Relaxed structures: AlP

The amount of Pb in strained AlP was varied, by putting it in place of one Al atom in cells of 32, 16 and 8 atoms. In each cell the atoms and the lattice normal to the strained plane relaxed.

Pb substituting for Al in AlP (I-4m2), under -0.8% of biaxial strain in the (001) plane, 6.25% Pb, spin-polarized, relaxed in PBE (Quantum ESPRESSO):
{"group": "I-42m", "cell": {"a": 10.935, "c": 11.285}, "sites": [["Al", "2b", 0, 0, 0.5], ["Al", "4c", 0, 0.5, 0], ["Al", "8i", 0.2466, 0.2466, 0.5], ["Al", "16j", 0, 0.2539, 0.7459], ["P", "8i", 0.1233, 0.1233, 0.6253], ["P", "8i", 0.14, 0.14, 0.1402], ["P", "16j", 0.1228, 0.3741, 0.8769], ["Pb", "2a", 0, 0, 0]]}

Pb substituting for Al in AlP (I-4m2), under -0.8% of biaxial strain in the (001) plane, 12.5% Pb, relaxed in PBE (Quantum ESPRESSO):
{"group": "I-4m2", "cell": {"a": 7.732, "c": 11.452}, "sites": [["Al", "2b", 0, 0, 0.5], ["Al", "4f", 0, 0.5, 0.0012], ["Al", "8h", 0.2481, 0.2519, 0.25], ["P", "8i", 0, 0.25, 0.3754], ["P", "8i", 0, 0.2726, 0.8637], ["Pb", "2a", 0, 0, 0]]}

Pb substituting for Al in AlP (I-4m2), under -0.8% of biaxial strain in the (001) plane, 25% Pb, relaxed in PBE (Quantum ESPRESSO):
{"group": "I-42m", "cell": {"a": 5.467, "c": 11.894}, "sites": [["Al", "2b", 0, 0, 0.5], ["Al", "4d", 0, 0.5, 0.25], ["P", "8i", 0.2196, 0.2196, 0.6362], ["Pb", "2a", 0, 0, 0]]}
